Relaxed structures: Fe3CoPtNi

Films of Fe3CoPtNi with (110) faces were cut to different thicknesses. Each has the bulk's composition, and bare surfaces. The in-plane lattice was held at the bulk's, and all atoms relaxed.

Fe3CoPtNi (P4mm), spin-polarized, relaxed in PBEsol (VASP):
{"group": "P4mm", "cell": {"a": 2.646, "c": 10.086}, "sites": [["Co", "1b", 0.5, 0.5, 0.5129], ["Fe", "1a", 0, 0, 0.3557], ["Fe", "1a", 0, 0, 0.6605], ["Fe", "1a", 0, 0, 0.9828], ["Ni", "1b", 0.5, 0.5, 0.8194], ["Pt", "1b", 0.5, 0.5, 0.1687]]}

The (110) surface of Fe3CoPtNi (P4mm), 3.7 Å film, spin-polarized, relaxed in PBEsol (VASP):
12
Lattice="10.0858 0 0 0 3.7425 0 0 0 14.8711" pbc="T T F"
Co 4.966 0 6.538
Pt 8.266 0 6.488
Fe 3.503 1.871 6.475
Fe 6.449 1.871 6.501
Ni 1.92 0 6.658
Fe 0.11 1.871 6.651
Fe 0.11 0 8.221
Ni 1.92 1.871 8.213
Co 4.966 1.871 8.333
Fe 3.503 0 8.396
Fe 6.449 0 8.37
Pt 8.266 1.871 8.383

The (110) surface of Fe3CoPtNi (P4mm), 5.6 Å film, spin-polarized, relaxed in PBEsol (VASP):
18
Lattice="10.0858 0 0 0 3.7425 0 0 0 16.7423" pbc="T T F"
Fe 3.436 1.871 6.383
Co 4.917 0 6.52
Pt 8.355 0 6.478
Fe 0.215 1.871 6.639
Fe 6.424 1.871 6.567
Ni 1.857 0 6.676
Fe 0.142 0 8.371
Fe 3.471 0 8.371
Fe 6.496 0 8.371
Ni 1.936 1.871 8.371
Co 4.836 1.871 8.371
Pt 8.353 1.871 8.371
Ni 1.857 0 10.066
Fe 0.215 1.871 10.104
Co 4.917 0 10.223
Fe 6.424 1.871 10.175
Pt 8.355 0 10.265
Fe 3.436 1.871 10.359

The (110) surface of Fe3CoPtNi (P4mm), 7.5 Å film, spin-polarized, relaxed in PBEsol (VASP):
24
Lattice="10.0858 0 0 0 3.7425 0 0 0 18.6134" pbc="T T F"
Fe 3.417 1.871 6.406
Co 4.918 0 6.51
Pt 8.36 0 6.488
Fe 0.224 1.871 6.642
Fe 6.427 1.871 6.566
Ni 1.839 0 6.688
Fe 3.462 0 8.325
Co 4.869 1.871 8.349
Fe 0.166 0 8.388
Fe 6.482 0 8.378
Ni 1.896 1.871 8.411
Pt 8.368 1.871 8.353
Ni 1.896 0 10.202
Fe 0.166 1.871 10.225
Fe 6.482 1.871 10.235
Co 4.869 0 10.264
Pt 8.368 0 10.261
Fe 3.462 1.871 10.289
Ni 1.839 1.871 11.925
Fe 0.224 0 11.972
Fe 6.427 0 12.047
Co 4.918 1.871 12.103
Pt 8.36 1.871 12.126
Fe 3.417 0 12.208
